Relaxed structures: Sn2GeS3

In Sn2GeS3, every Ge atom was replaced by Cd or Pb. Each began in the structure of Sn2GeS3, and the atoms and the lattice relaxed within its symmetry.

Sn2PbS3 (P-3m1), relaxed in PBE (Quantum ESPRESSO):
{"group": "P-3m1", "cell": {"a": 4.176, "c": 10.225}, "sites": [["Pb", "1b", 0, 0, 0.5], ["S", "1a", 0, 0, 0], ["S", "2d", "1/3", "2/3", 0.3265], ["Sn", "2d", "1/3", "2/3", 0.8363]]}

Sn2CdS3 (P-3m1), held on the lattice of Sn2GeS3, relaxed in PBE (Quantum ESPRESSO):
{"group": "P-3m1", "cell": {"a": 4.037, "c": 9.921}, "sites": [["Cd", "1b", 0, 0, 0.5], ["S", "1a", 0, 0, 0], ["S", "2d", "1/3", "2/3", 0.3485], ["Sn", "2d", "1/3", "2/3", 0.8265]]}
